Relaxed structures: Zr3TiO8

In Zr3TiO8, every Ti atom was replaced by Sn or Hf. Each began in the structure of Zr3TiO8, and the atoms and the lattice relaxed within its symmetry.

Zr3SnO8 (Pm-3m), unstable to distortion according to a learned potential, relaxed in PBEsol (GPAW):
{"group": "Pm-3m", "cell": {"a": 5.064}, "sites": [["O", "8g", 0.2502, 0.2502, 0.2502], ["Sn", "1b", 0.5, 0.5, 0.5], ["Zr", "3d", 0, 0, 0.5]]}
